Relaxed structures: Bi2O2Se

In Bi2O2Se, every Bi atom was replaced by Al, Sc or Ga. Each began in the structure of Bi2O2Se, and the atoms and the lattice relaxed within its symmetry.

Bi2O2Se (I4/mmm), relaxed in LDA (VASP):
{"group": "I4/mmm", "cell": {"a": 3.847, "c": 12.043}, "sites": [["Bi", "4e", 0, 0, 0.3547], ["O", "4d", 0, 0.5, 0.25], ["Se", "2a", 0, 0, 0]]}

Al2O2Se (I4/mmm), unstable to distortion according to a learned potential, relaxed in LDA (VASP):
{"group": "I4/mmm", "cell": {"a": 3.401, "c": 10.39}, "sites": [["Al", "4e", 0, 0, 0.3299], ["O", "4d", 0, 0.5, 0.25], ["Se", "2a", 0, 0, 0]]}

Sc2O2Se (I4/mmm), unstable to distortion according to a learned potential, relaxed in LDA (VASP):
{"group": "I4/mmm", "cell": {"a": 3.555, "c": 11.109}, "sites": [["O", "4d", 0, 0.5, 0.25], ["Sc", "4e", 0, 0, 0.3411], ["Se", "2a", 0, 0, 0]]}

Ga2O2Se (I4/mmm), unstable to distortion according to a learned potential, relaxed in LDA (VASP):
{"group": "I4/mmm", "cell": {"a": 3.498, "c": 10.531}, "sites": [["Ga", "4e", 0, 0, 0.3371], ["O", "4d", 0, 0.5, 0.25], ["Se", "2a", 0, 0, 0]]}
